Relaxed structures: Ti2CN

One point defect at a time was put into Ti2CN: N vacancy (site 3 of 3); Ti vacancy (site 5 of 6). The perfect cell has 48 atoms. Its lattice was held, and the atoms relaxed.

A neutral N vacancy (site 3 of 3) in Ti2CN (P3m1), 48-atom cell, relaxed in r2SCAN:
{"group": "P3m1", "cell": {"a": 6.052, "c": 14.832}, "sites": [["C", "1b", "1/3", "2/3", 0.7486], ["C", "1c", "2/3", "1/3", 0.4157], ["C", "1c", "2/3", "1/3", 0.9204], ["C", "3d", 0.1661, 0.3322, 0.9203], ["C", "3d", 0.1664, 0.3328, 0.4159], ["C", "3d", 0.3335, 0.1668, 0.7482], ["N", "1a", 0, 0, 0.5821], ["N", "1b", "1/3", "2/3", 0.2472], ["N", "3d", 0.3319, 0.1659, 0.2469], ["N", "3d", 0.5, 0, 0.5821], ["N", "3d", 0.5006, 0.0011, 0.0863], ["Ti", "1a", 0, 0, 0.3326], ["Ti", "1a", 0, 0, 0.8361], ["Ti", "1b", "1/3", "2/3", 0.4975], ["Ti", "1b", "1/3", "2/3", 0.9993], ["Ti", "1c", "2/3", "1/3", 0.1664], ["Ti", "1c", "2/3", "1/3", 0.6679], ["Ti", "3d", 0.0017, 0.5008, 0.8334], ["Ti", "3d", 0.1666, 0.3331, 0.6682], ["Ti", "3d", 0.1725, 0.3451, 0.17], ["Ti", "3d", 0.3329, 0.1664, 0.4974], ["Ti", "3d", 0.3439, 0.172, 0.9987], ["Ti", "3d", 0.5006, 0.0012, 0.3327]]}

A neutral N vacancy (site 3 of 3) in Ti2CN (P3m1), 48-atom cell, relaxed in PBEsol:
{"group": "P3m1", "cell": {"a": 6.009, "c": 14.723}, "sites": [["C", "1b", "1/3", "2/3", 0.7488], ["C", "1c", "2/3", "1/3", 0.4158], ["C", "1c", "2/3", "1/3", 0.9201], ["C", "3d", 0.1661, 0.3321, 0.92], ["C", "3d", 0.1664, 0.3328, 0.416], ["C", "3d", 0.3335, 0.1668, 0.7485], ["N", "1a", 0, 0, 0.5821], ["N", "1b", "1/3", "2/3", 0.2476], ["N", "3d", 0.3318, 0.1659, 0.2472], ["N", "3d", 0.5, 0, 0.5821], ["N", "3d", 0.5005, 0.001, 0.0859], ["Ti", "1a", 0, 0, 0.332], ["Ti", "1a", 0, 0, 0.8359], ["Ti", "1b", "1/3", "2/3", 0.0001], ["Ti", "1b", "1/3", "2/3", 0.4978], ["Ti", "1c", "2/3", "1/3", 0.1663], ["Ti", "1c", "2/3", "1/3", 0.6675], ["Ti", "3d", 0.0017, 0.5008, 0.8333], ["Ti", "3d", 0.1666, 0.3332, 0.6678], ["Ti", "3d", 0.1728, 0.3456, 0.1702], ["Ti", "3d", 0.3329, 0.1664, 0.4978], ["Ti", "3d", 0.344, 0.172, 0.999], ["Ti", "3d", 0.5006, 0.0011, 0.3323]]}

A neutral Ti vacancy (site 5 of 6) in Ti2CN (P3m1), 48-atom cell, relaxed in r2SCAN:
{"group": "P3m1", "cell": {"a": 6.052, "c": 14.832}, "sites": [["C", "1b", "1/3", "2/3", 0.7484], ["C", "1c", "2/3", "1/3", 0.4152], ["C", "1c", "2/3", "1/3", 0.9198], ["C", "3d", 0.1665, 0.3331, 0.9197], ["C", "3d", 0.1708, 0.3415, 0.4177], ["C", "3d", 0.3334, 0.1667, 0.748], ["N", "1a", 0, 0, 0.0877], ["N", "1a", 0, 0, 0.5815], ["N", "1b", "1/3", "2/3", 0.2496], ["N", "3d", 0.0025, 0.5013, 0.0864], ["N", "3d", 0.3463, 0.1732, 0.2425], ["N", "3d", 0.5001, 0.0002, 0.5831], ["Ti", "1a", 0, 0, 0.834], ["Ti", "1b", "1/3", "2/3", 0.0006], ["Ti", "1b", "1/3", "2/3", 0.5004], ["Ti", "1c", "2/3", "1/3", 0.1652], ["Ti", "1c", "2/3", "1/3", 0.6666], ["Ti", "3d", 0.0002, 0.5001, 0.8339], ["Ti", "3d", 0.0034, 0.5017, 0.3343], ["Ti", "3d", 0.1625, 0.3251, 0.173], ["Ti", "3d", 0.1664, 0.3327, 0.6674], ["Ti", "3d", 0.3277, 0.1638, 0.4939], ["Ti", "3d", 0.3327, 0.1663, 0.9994]]}

A neutral Ti vacancy (site 5 of 6) in Ti2CN (P3m1), 48-atom cell, relaxed in PBEsol:
{"group": "P3m1", "cell": {"a": 6.009, "c": 14.723}, "sites": [["C", "1b", "1/3", "2/3", 0.7486], ["C", "1c", "2/3", "1/3", 0.4153], ["C", "1c", "2/3", "1/3", 0.9195], ["C", "3d", 0.1666, 0.3331, 0.9194], ["C", "3d", 0.1697, 0.3394, 0.4171], ["C", "3d", 0.3335, 0.1667, 0.7482], ["N", "1a", 0, 0, 0.0873], ["N", "1a", 0, 0, 0.5816], ["N", "1b", "1/3", "2/3", 0.2497], ["N", "3d", 0.0026, 0.5013, 0.0863], ["N", "3d", 0.3449, 0.1725, 0.2437], ["N", "3d", 0.5, 0, 0.5828], ["Ti", "1a", 0, 0, 0.8341], ["Ti", "1b", "1/3", "2/3", 0.0011], ["Ti", "1b", "1/3", "2/3", 0.5002], ["Ti", "1c", "2/3", "1/3", 0.1652], ["Ti", "1c", "2/3", "1/3", 0.6662], ["Ti", "3d", 0.0002, 0.5001, 0.834], ["Ti", "3d", 0.0025, 0.5013, 0.3337], ["Ti", "3d", 0.1629, 0.3257, 0.1727], ["Ti", "3d", 0.1664, 0.3327, 0.6669], ["Ti", "3d", 0.3284, 0.1642, 0.4946], ["Ti", "3d", 0.3327, 0.1664, 0.0001]]}
